PdAuZn (Cm)

The starting structure is a calculated one from the Open Quantum Materials Database.

How was it computed?
We optimised the atoms and lattice with plane-wave r2SCAN in our DFT code, keeping the symmetry. For comparison we relaxed it with the hybrid HSE06 (our DFT code) and PBEsol (our DFT code).

Computing times, on virtual CPUs of a shared AMD EPYC server
Method | k-points | One run
r2SCAN (our DFT code) | 11×11×7 | 2.8 min on 1 CPU
PBEsol (our DFT code) | 11×11×7 | 1.7 min on 1 CPU
r2SCAN+SOC (our DFT code) | 11×11×7 | 2.6 min on 4 CPUs
HSEsol (our DFT code) | 9×9×6 | 1.9 min on 6 CPUs
HSE06 (our DFT code) | 9×9×6 | 2 min on 6 CPUs
One run is the wall time to compute the 6-atom cell from scratch, at fixed geometry with those k-points, plus any analysis of its bands, orbitals and charges, which differs between methods.

HSE06 tends to make a metal's bands too wide and its moments too large, so a GGA is often nearer to measurement. The density of states is a broadened average over interpolated bands, and can be 20% or more from the value at the Fermi level itself.

Where are the atoms?
{"space_group": "Cm (No. 8)", "abc_angstrom": [8.566, 3.95, 5.578], "angles": [90, 103.51, 90], "sites": [["Zn", "2a", 0.6677, 0, 0.8677], ["Zn", "2a", 0.9861, 0, 0.5237], ["Pd", "2a", 0.0013, 0, 0.9991], ["Pd", "2a", 0.3244, 0, 0.6887], ["Au", "2a", 0.3284, 0, 0.1852], ["Au", "2a", 0.6544, 0, 0.3753]]}

What is known of its stability?
At 0 K, r2SCAN finds no imaginary vibration at the zone centre.

What does the calculation predict?
Formation energy (eV/atom): r2SCAN gives −0.377, HSE06 gives −0.462, PBEsol gives −0.367
Volume per atom (Å³): r2SCAN gives 15.29, HSE06 gives 15.46, PBEsol gives 14.96
Bulk modulus (GPa): HSE06 gives 144, PBEsol gives 167
Density of states at E_F (states/eV per atom): r2SCAN gives 0.21, HSE06 gives 0.19, PBEsol gives 0.22
Shear modulus (GPa): HSE06 gives 45, PBEsol gives 49
Debye temperature from elasticity (K): HSE06 gives 249, PBEsol gives 258

It has no band gap in r2SCAN. It has none in HSEsol or HSE06 either. TM in the program VASP has no result, as its relaxation didn't settle in 14 steps.